Relaxed structures: Zr4GaSnC2

In Zr4GaSnC2, every Sn atom was replaced by Si, Zn or Ge. Each began in the structure of Zr4GaSnC2, and the atoms and the lattice relaxed within its symmetry.

Zr4GaSnC2 (P-6m2), relaxed in PBEsol (our DFT code):
{"group": "P-6m2", "cell": {"a": 3.321, "c": 14.314}, "sites": [["C", "2i", "2/3", "1/3", 0.2437], ["Ga", "1a", 0, 0, 0], ["Sn", "1d", "1/3", "2/3", 0.5], ["Zr", "2g", 0, 0, 0.3308], ["Zr", "2h", "1/3", "2/3", 0.1569]]}

Zr4GaSnC2 (P-6m2), relaxed in AM05 (VASP):
{"group": "P-6m2", "cell": {"a": 3.317, "c": 14.335}, "sites": [["C", "2i", "2/3", "1/3", 0.2437], ["Ga", "1a", 0, 0, 0], ["Sn", "1d", "1/3", "2/3", 0.5], ["Zr", "2g", 0, 0, 0.3307], ["Zr", "2h", "1/3", "2/3", 0.1571]]}

Zr4GaSnC2 (P-6m2), relaxed in MS-B86bl (VASP):
{"group": "P-6m2", "cell": {"a": 3.348, "c": 14.427}, "sites": [["C", "2i", "2/3", "1/3", 0.2439], ["Ga", "1a", 0, 0, 0], ["Sn", "1d", "1/3", "2/3", 0.5], ["Zr", "2g", 0, 0, 0.331], ["Zr", "2h", "1/3", "2/3", 0.1572]]}

Zr4GaSnC2 (P-6m2), relaxed in HSE03 (our DFT code):
{"group": "P-6m2", "cell": {"a": 3.343, "c": 14.393}, "sites": [["C", "2i", "2/3", "1/3", 0.2446], ["Ga", "1a", 0, 0, 0], ["Sn", "1d", "1/3", "2/3", 0.5], ["Zr", "2g", 0, 0, 0.3312], ["Zr", "2h", "1/3", "2/3", 0.1583]]}

Zr4GaSnC2 (P-6m2), relaxed in HSE06 (our DFT code):
{"group": "P-6m2", "cell": {"a": 3.341, "c": 14.38}, "sites": [["C", "2i", "2/3", "1/3", 0.2446], ["Ga", "1a", 0, 0, 0], ["Sn", "1d", "1/3", "2/3", 0.5], ["Zr", "2g", 0, 0, 0.3313], ["Zr", "2h", "1/3", "2/3", 0.1584]]}

Zr4GaSiC2 (P-6m2), relaxed in AM05 (VASP):
{"group": "P-6m2", "cell": {"a": 3.289, "c": 13.804}, "sites": [["C", "2i", "2/3", "1/3", 0.2543], ["Ga", "1a", 0, 0, 0], ["Si", "1d", "1/3", "2/3", 0.5], ["Zr", "2g", 0, 0, 0.3473], ["Zr", "2h", "1/3", "2/3", 0.1639]]}

Zr4GaSiC2 (P-6m2), relaxed in HSE03 (our DFT code):
{"group": "P-6m2", "cell": {"a": 3.314, "c": 13.863}, "sites": [["C", "2i", "2/3", "1/3", 0.2549], ["Ga", "1a", 0, 0, 0], ["Si", "1d", "1/3", "2/3", 0.5], ["Zr", "2g", 0, 0, 0.3473], ["Zr", "2h", "1/3", "2/3", 0.1648]]}

Zr4GaSiC2 (P-6m2), relaxed in HSE06 (our DFT code):
{"group": "P-6m2", "cell": {"a": 3.312, "c": 13.853}, "sites": [["C", "2i", "2/3", "1/3", 0.2548], ["Ga", "1a", 0, 0, 0], ["Si", "1d", "1/3", "2/3", 0.5], ["Zr", "2g", 0, 0, 0.3473], ["Zr", "2h", "1/3", "2/3", 0.1648]]}

Zr4GaZnC2 (P-6m2), relaxed in AM05 (VASP):
{"group": "P-6m2", "cell": {"a": 3.284, "c": 14.226}, "sites": [["C", "2i", "2/3", "1/3", 0.2486], ["Ga", "1a", 0, 0, 0], ["Zn", "1d", "1/3", "2/3", 0.5], ["Zr", "2g", 0, 0, 0.3374], ["Zr", "2h", "1/3", "2/3", 0.1602]]}

Zr4GaZnC2 (P-6m2), relaxed in HSE03 (our DFT code):
{"group": "P-6m2", "cell": {"a": 3.31, "c": 14.4}, "sites": [["C", "2i", "2/3", "1/3", 0.2473], ["Ga", "1a", 0, 0, 0], ["Zn", "1d", "1/3", "2/3", 0.5], ["Zr", "2g", 0, 0, 0.3351], ["Zr", "2h", "1/3", "2/3", 0.16]]}

Zr4GaGeC2 (P-6m2), relaxed in AM05 (VASP):
{"group": "P-6m2", "cell": {"a": 3.299, "c": 13.887}, "sites": [["C", "2i", "2/3", "1/3", 0.2524], ["Ga", "1a", 0, 0, 0], ["Ge", "1d", "1/3", "2/3", 0.5], ["Zr", "2g", 0, 0, 0.3435], ["Zr", "2h", "1/3", "2/3", 0.1625]]}

Zr4GaGeC2 (P-6m2), relaxed in MS-B86bl (VASP):
{"group": "P-6m2", "cell": {"a": 3.331, "c": 13.967}, "sites": [["C", "2i", "2/3", "1/3", 0.2526], ["Ga", "1a", 0, 0, 0], ["Ge", "1d", "1/3", "2/3", 0.5], ["Zr", "2g", 0, 0, 0.3438], ["Zr", "2h", "1/3", "2/3", 0.1626]]}

Zr4GaGeC2 (P-6m2), relaxed in HSE03 (our DFT code):
{"group": "P-6m2", "cell": {"a": 3.323, "c": 13.948}, "sites": [["C", "2i", "2/3", "1/3", 0.2532], ["Ga", "1a", 0, 0, 0], ["Ge", "1d", "1/3", "2/3", 0.5], ["Zr", "2g", 0, 0, 0.3438], ["Zr", "2h", "1/3", "2/3", 0.1637]]}

Zr4GaGeC2 (P-6m2), relaxed in HSE06 (our DFT code):
{"group": "P-6m2", "cell": {"a": 3.321, "c": 13.936}, "sites": [["C", "2i", "2/3", "1/3", 0.2532], ["Ga", "1a", 0, 0, 0], ["Ge", "1d", "1/3", "2/3", 0.5], ["Zr", "2g", 0, 0, 0.3438], ["Zr", "2h", "1/3", "2/3", 0.1636]]}

Zr4GaGeC2 (P-6m2), held on the lattice of Zr4GaSnC2, relaxed in PBEsol (our DFT code):
{"group": "P-6m2", "cell": {"a": 3.321, "c": 14.314}, "sites": [["C", "2i", "2/3", "1/3", 0.2531], ["Ga", "1a", 0, 0, 0], ["Ge", "1d", "1/3", "2/3", 0.5], ["Zr", "2g", 0, 0, 0.3425], ["Zr", "2h", "1/3", "2/3", 0.165]]}

Zr4GaGeC2 (P-6m2), held on the lattice of Zr4GaSnC2, relaxed in AM05 (VASP):
{"group": "P-6m2", "cell": {"a": 3.317, "c": 14.335}, "sites": [["C", "2i", "2/3", "1/3", 0.2531], ["Ga", "1a", 0, 0, 0], ["Ge", "1d", "1/3", "2/3", 0.5], ["Zr", "2g", 0, 0, 0.3423], ["Zr", "2h", "1/3", "2/3", 0.1652]]}

Zr4GaGeC2 (P-6m2), held on the lattice of Zr4GaSnC2, relaxed in r2SCAN (our DFT code):
{"group": "P-6m2", "cell": {"a": 3.355, "c": 14.391}, "sites": [["C", "2i", "2/3", "1/3", 0.2535], ["Ga", "1a", 0, 0, 0], ["Ge", "1d", "1/3", "2/3", 0.5], ["Zr", "2g", 0, 0, 0.3427], ["Zr", "2h", "1/3", "2/3", 0.1651]]}

Zr4GaGeC2 (P-6m2), held on the lattice of Zr4GaSnC2, relaxed in HSE03 (our DFT code):
{"group": "P-6m2", "cell": {"a": 3.343, "c": 14.393}, "sites": [["C", "2i", "2/3", "1/3", 0.2543], ["Ga", "1a", 0, 0, 0], ["Ge", "1d", "1/3", "2/3", 0.5], ["Zr", "2g", 0, 0, 0.3429], ["Zr", "2h", "1/3", "2/3", 0.167]]}

Zr4GaGeC2 (P-6m2), held on the lattice of Zr4GaSnC2, relaxed in HSE06 (our DFT code):
{"group": "P-6m2", "cell": {"a": 3.341, "c": 14.38}, "sites": [["C", "2i", "2/3", "1/3", 0.2542], ["Ga", "1a", 0, 0, 0], ["Ge", "1d", "1/3", "2/3", 0.5], ["Zr", "2g", 0, 0, 0.3429], ["Zr", "2h", "1/3", "2/3", 0.1669]]}
